Relaxed structures: WMoS3Se

A uniaxial stress strained a sheet of WMoS3Se in its plane, at right angles to a shortest lattice vector. Positive strain is tensile. The atoms and the rest of the lattice relaxed, so that the only stress is the imposed one.

A sheet of WMoS3Se, relaxed in HSE06:
6
Lattice="0 3.1857 0 -5.5157 0 0 0 0 16.3187" pbc="T T F"
Se -4.598 1.593 6.534
S -1.839 0 6.701
Mo -0.008 0 8.234
W -2.749 1.593 8.24
S -1.839 0 9.79
S -4.595 1.593 9.759

A sheet of WMoS3Se, -2% uniaxial strain in its plane, at right angles to a shortest lattice vector, relaxed in HSE06:
6
Lattice="0 3.2011 0 -5.4059 0 0 0 0 16.3187" pbc="T T F"
Se -4.51 1.601 6.524
S -1.804 0 6.694
Mo -0.001 0 8.235
W -2.69 1.601 8.24
S -1.805 0 9.797
S -4.507 1.601 9.768

A sheet of WMoS3Se, -2% uniaxial strain in its plane, at right angles to a shortest lattice vector, relaxed in PBEsol:
6
Lattice="0 3.1878 0 -5.3846 0 0 0 0 16.3187" pbc="T T F"
Se -4.492 1.594 6.511
S -1.798 0 6.683
Mo -0.001 0 8.236
W -2.678 1.594 8.24
S -1.798 0 9.807
S -4.489 1.594 9.779

A sheet of WMoS3Se, -2% uniaxial strain in its plane, at right angles to a shortest lattice vector, relaxed in r2SCAN:
6
Lattice="0 3.2304 0 -5.4553 0 0 0 0 16.3187" pbc="T T F"
Se -4.547 1.615 6.519
S -1.824 0 6.694
Mo -0.002 0 8.235
W -2.714 1.615 8.24
S -1.825 0 9.799
S -4.545 1.615 9.77

A sheet of WMoS3Se, -2% uniaxial strain in its plane, at right angles to a shortest lattice vector, relaxed in HISS:
6
Lattice="0 3.1909 0 -5.3881 0 0 0 0 16.3187" pbc="T T F"
Se -4.494 1.595 6.535
S -1.798 0 6.703
Mo -0.001 0 8.234
W -2.683 1.595 8.24
S -1.799 0 9.787
S -4.492 1.595 9.759

A sheet of WMoS3Se, -1% uniaxial strain in its plane, at right angles to a shortest lattice vector, relaxed in HSE06:
6
Lattice="0 3.1931 0 -5.4611 0 0 0 0 16.3187" pbc="T T F"
Se -4.554 1.597 6.529
S -1.822 0 6.697
Mo -0.005 0 8.234
W -2.72 1.597 8.24
S -1.822 0 9.793
S -4.551 1.597 9.763

A sheet of WMoS3Se, -1% uniaxial strain in its plane, at right angles to a shortest lattice vector, relaxed in PBEsol:
6
Lattice="0 3.1804 0 -5.4396 0 0 0 0 16.3187" pbc="T T F"
Se -4.536 1.59 6.516
S -1.815 0 6.687
Mo -0.005 0 8.236
W -2.708 1.59 8.24
S -1.815 0 9.803
S -4.533 1.59 9.774

A sheet of WMoS3Se, -1% uniaxial strain in its plane, at right angles to a shortest lattice vector, relaxed in r2SCAN:
6
Lattice="0 3.2221 0 -5.511 0 0 0 0 16.3187" pbc="T T F"
Se -4.592 1.611 6.524
S -1.842 0 6.697
Mo -0.005 0 8.235
W -2.745 1.611 8.24
S -1.842 0 9.796
S -4.589 1.611 9.766

A sheet of WMoS3Se, -1% uniaxial strain in its plane, at right angles to a shortest lattice vector, relaxed in HISS:
6
Lattice="0 3.1829 0 -5.443 0 0 0 0 16.3187" pbc="T T F"
Se -4.539 1.591 6.54
S -1.816 0 6.706
Mo -0.004 0 8.234
W -2.712 1.591 8.24
S -1.816 0 9.784
S -4.536 1.591 9.754

A sheet of WMoS3Se, +1% uniaxial strain in its plane, at right angles to a shortest lattice vector, relaxed in HSE06:
6
Lattice="0 3.1787 0 -5.5714 0 0 0 0 16.3187" pbc="T T F"
Se -4.643 1.589 6.539
S -1.857 0 6.704
Mo -0.01 0 8.234
W -2.779 1.589 8.24
S -1.857 0 9.786
S -4.639 1.589 9.754

A sheet of WMoS3Se, +1% uniaxial strain in its plane, at right angles to a shortest lattice vector, relaxed in PBEsol:
6
Lattice="0 3.1671 0 -5.5495 0 0 0 0 16.3187" pbc="T T F"
Se -4.624 1.584 6.527
S -1.85 0 6.695
Mo -0.012 0 8.236
W -2.768 1.584 8.24
S -1.85 0 9.795
S -4.621 1.584 9.764

A sheet of WMoS3Se, +1% uniaxial strain in its plane, at right angles to a shortest lattice vector, relaxed in r2SCAN:
6
Lattice="0 3.207 0 -5.6223 0 0 0 0 16.3187" pbc="T T F"
Se -4.681 1.603 6.533
S -1.878 0 6.704
Mo -0.011 0 8.234
W -2.804 1.603 8.241
S -1.878 0 9.789
S -4.678 1.603 9.757

A sheet of WMoS3Se, +1% uniaxial strain in its plane, at right angles to a shortest lattice vector, relaxed in HISS:
6
Lattice="0 3.1683 0 -5.553 0 0 0 0 16.3187" pbc="T T F"
Se -4.627 1.584 6.549
S -1.851 0 6.713
Mo -0.009 0 8.233
W -2.771 1.584 8.24
S -4.624 1.584 9.745
S -1.851 0 9.777

A sheet of WMoS3Se, +2% uniaxial strain in its plane, at right angles to a shortest lattice vector, relaxed in HSE06:
6
Lattice="0 3.1721 0 -5.6266 0 0 0 0 16.3187" pbc="T T F"
Se -4.687 1.586 6.544
S -1.875 0 6.708
Mo -0.013 0 8.234
W -2.809 1.586 8.241
S -4.683 1.586 9.749
S -1.875 0 9.782

A sheet of WMoS3Se, +2% uniaxial strain in its plane, at right angles to a shortest lattice vector, relaxed in PBEsol:
6
Lattice="0 3.161 0 -5.6044 0 0 0 0 16.3187" pbc="T T F"
Se -4.668 1.581 6.532
S -1.867 0 6.699
Mo -0.015 0 8.236
W -2.797 1.581 8.24
S -1.868 0 9.791
S -4.665 1.581 9.759

A sheet of WMoS3Se, +2% uniaxial strain in its plane, at right angles to a shortest lattice vector, relaxed in r2SCAN:
6
Lattice="0 3.2 0 -5.678 0 0 0 0 16.3187" pbc="T T F"
Se -4.726 1.6 6.538
S -1.896 0 6.707
Mo -0.014 0 8.234
W -2.834 1.6 8.241
S -1.896 0 9.785
S -4.722 1.6 9.752

A sheet of WMoS3Se, +2% uniaxial strain in its plane, at right angles to a shortest lattice vector, relaxed in HISS:
6
Lattice="0 3.1616 0 -5.608 0 0 0 0 16.3187" pbc="T T F"
Se -4.671 1.581 6.554
S -1.869 0 6.717
Mo -0.011 0 8.233
W -2.8 1.581 8.24
S -4.668 1.581 9.74
S -1.869 0 9.773

A sheet of WMoS3Se, +2% uniaxial strain in its plane, at right angles to a shortest lattice vector, other dimensions held, relaxed in HSE06:
6
Lattice="0 3.1859 0 -5.6266 0 0 0 0 16.3187" pbc="T T F"
Se -4.687 1.593 6.546
S -1.875 0 6.71
Mo -0.012 0 8.234
W -2.808 1.593 8.24
S -4.684 1.593 9.747
S -1.876 0 9.78

A sheet of WMoS3Se, +2% uniaxial strain in its plane, at right angles to a shortest lattice vector, other dimensions held, relaxed in PBEsol:
6
Lattice="0 3.1735 0 -5.6044 0 0 0 0 16.3187" pbc="T T F"
Se -4.668 1.587 6.534
S -1.868 0 6.701
Mo -0.014 0 8.236
W -2.796 1.587 8.24
S -1.868 0 9.789
S -4.665 1.587 9.756

A sheet of WMoS3Se, +2% uniaxial strain in its plane, at right angles to a shortest lattice vector, other dimensions held, relaxed in r2SCAN:
6
Lattice="0 3.2143 0 -5.678 0 0 0 0 16.3187" pbc="T T F"
Se -4.726 1.607 6.54
S -1.896 0 6.71
Mo -0.013 0 8.234
W -2.833 1.607 8.241
S -4.722 1.607 9.749
S -1.897 0 9.783

A sheet of WMoS3Se, +2% uniaxial strain in its plane, at right angles to a shortest lattice vector, other dimensions held, relaxed in HISS:
6
Lattice="0 3.1754 0 -5.608 0 0 0 0 16.3187" pbc="T T F"
Se -4.672 1.588 6.556
S -1.87 0 6.719
Mo -0.011 0 8.233
W -2.799 1.588 8.24
S -4.668 1.588 9.738
S -1.87 0 9.771
